Relaxed structures: WRh3

In WRh3, one W atom in 6 was replaced by Mo or Ta. All runs used one cell of 24 atoms, in which the atoms and the lattice relaxed.

WRh3 (P63/mmc), relaxed in HISS:
{"group": "P6_3/mmc", "cell": {"a": 5.431, "c": 4.28}, "sites": [["Rh", "6h", 0.1667, 0.3334, 0.25], ["W", "2d", "1/3", "2/3", 0.75]]}

Mo substituting for W in WRh3 (P63/mmc), 1 in 6, relaxed in r2SCAN:
{"group": "R32", "cell": {"a": 9.465, "c": 13.023}, "sites": [["Mo", "3a", 0, 0, 0], ["Rh", "9d", 0, 0.4998, 0], ["Rh", "9e", 0, 0.8336, 0.5], ["Rh", "18f", 0.0001, 0.8338, 0.1667], ["Rh", "18f", 0.0003, 0.5001, 0.3334], ["W", "6c", 0, 0, 0.3334], ["W", "9e", 0, 0.3336, 0.5]]}

Mo substituting for W in WRh3 (P63/mmc), 1 in 6, relaxed in PBEsol:
{"group": "R32", "cell": {"a": 9.418, "c": 12.979}, "sites": [["Mo", "3b", 0, 0, 0.5], ["Rh", "9d", 0, 0.8333, 0], ["Rh", "9e", 0, 0.5, 0.5], ["Rh", "18f", 0.0001, 0.8336, 0.6667], ["Rh", "18f", 0.0001, 0.5002, 0.8334], ["W", "6c", 0, 0, 0.1666], ["W", "9d", 0, 0.3336, 0]]}

Mo substituting for W in WRh3 (P63/mmc), 1 in 6, relaxed in r2SCAN+rVV10:
{"group": "R32", "cell": {"a": 9.437, "c": 12.996}, "sites": [["Mo", "3b", 0, 0, 0.5], ["Rh", "9d", 0, 0.8335, 0], ["Rh", "9e", 0, 0.4999, 0.5], ["Rh", "18f", 0.0001, 0.8337, 0.6667], ["Rh", "18f", 0.0003, 0.5002, 0.8334], ["W", "6c", 0, 0, 0.1666], ["W", "9d", 0, 0.3336, 0]]}

Mo substituting for W in WRh3 (P63/mmc), 1 in 6, relaxed in HSE06:
{"group": "R32", "cell": {"a": 9.427, "c": 12.918}, "sites": [["Mo", "3a", 0, 0, 0], ["Rh", "9d", 0, 0.4998, 0], ["Rh", "9e", 0, 0.8335, 0.5], ["Rh", "18f", 0.0001, 0.8338, 0.1666], ["Rh", "18f", 0.0002, 0.5001, 0.3334], ["W", "6c", 0, 0, 0.3334], ["W", "9e", 0, 0.3336, 0.5]]}

Mo substituting for W in WRh3 (P63/mmc), 1 in 6, relaxed in HISS:
{"group": "R32", "cell": {"a": 9.406, "c": 12.833}, "sites": [["Mo", "3b", 0, 0, 0.5], ["Rh", "9d", 0, 0.8333, 0], ["Rh", "9e", 0, 0.4999, 0.5], ["Rh", "18f", 0.0001, 0.8337, 0.6666], ["Rh", "18f", 0.0002, 0.5003, 0.8334], ["W", "6c", 0, 0, 0.1666], ["W", "9d", 0, 0.3336, 0]]}

Ta substituting for W in WRh3 (P63/mmc), 1 in 6, relaxed in r2SCAN:
{"group": "R32", "cell": {"a": 9.477, "c": 13.051}, "sites": [["Rh", "9d", 0, 0.5, 0], ["Rh", "9e", 0, 0.8337, 0.5], ["Rh", "18f", 0.0002, 0.8321, 0.1676], ["Rh", "18f", 0.0018, 0.5005, 0.3331], ["Ta", "3a", 0, 0, 0], ["W", "6c", 0, 0, 0.3326], ["W", "9e", 0, 0.3338, 0.5]]}

Ta substituting for W in WRh3 (P63/mmc), 1 in 6, relaxed in PBEsol:
{"group": "R32", "cell": {"a": 9.431, "c": 13.009}, "sites": [["Rh", "9d", 0, 0.8335, 0], ["Rh", "9e", 0, 0.5002, 0.5], ["Rh", "18f", 0.0002, 0.832, 0.6675], ["Rh", "18f", 0.0017, 0.5008, 0.8331], ["Ta", "3b", 0, 0, 0.5], ["W", "6c", 0, 0, 0.1674], ["W", "9d", 0, 0.3338, 0]]}

Ta substituting for W in WRh3 (P63/mmc), 1 in 6, relaxed in r2SCAN+rVV10:
{"group": "R32", "cell": {"a": 9.449, "c": 13.023}, "sites": [["Rh", "9d", 0, 0.8336, 0], ["Rh", "9e", 0, 0.5001, 0.5], ["Rh", "18f", 0.0002, 0.8321, 0.6675], ["Rh", "18f", 0.0017, 0.5006, 0.8331], ["Ta", "3b", 0, 0, 0.5], ["W", "6c", 0, 0, 0.1674], ["W", "9d", 0, 0.3338, 0]]}

Ta substituting for W in WRh3 (P63/mmc), 1 in 6, relaxed in HSE06:
{"group": "R32", "cell": {"a": 9.435, "c": 12.967}, "sites": [["Rh", "9d", 0, 0.5002, 0], ["Rh", "9e", 0, 0.8336, 0.5], ["Rh", "18f", 0.0004, 0.8319, 0.1676], ["Rh", "18f", 0.0018, 0.5007, 0.3331], ["Ta", "3a", 0, 0, 0], ["W", "6c", 0, 0, 0.3326], ["W", "9e", 0, 0.3338, 0.5]]}

Ta substituting for W in WRh3 (P63/mmc), 1 in 6, relaxed in HISS:
{"group": "R32", "cell": {"a": 9.406, "c": 12.904}, "sites": [["Rh", "9d", 0, 0.5004, 0], ["Rh", "9e", 0, 0.8336, 0.5], ["Rh", "18f", 0.0005, 0.8318, 0.1676], ["Rh", "18f", 0.0018, 0.5008, 0.3332], ["Ta", "3a", 0, 0, 0], ["W", "6c", 0, 0, 0.3325], ["W", "9e", 0, 0.3338, 0.5]]}
